Relaxed structures: ZnSnO3

The crystal structure of ZnSnO3 was changed from C2/m to Pnma, R-3 or R3c. The composition was held, and the atoms and the lattice relaxed within each structure's symmetry.

ZnSnO3 (Pnma), unstable to distortion according to a learned potential, relaxed in PBEsol (VASP):
{"group": "Pnma", "cell": {"a": 5.323, "b": 7.832, "c": 5.312}, "sites": [["O", "4c", 0.0959, 0.25, 0.6268], ["O", "8d", 0.1713, 0.0707, 0.1673], ["Sn", "4b", 0, 0, 0.5], ["Zn", "4c", 0.0295, 0.75, 0.0084]]}
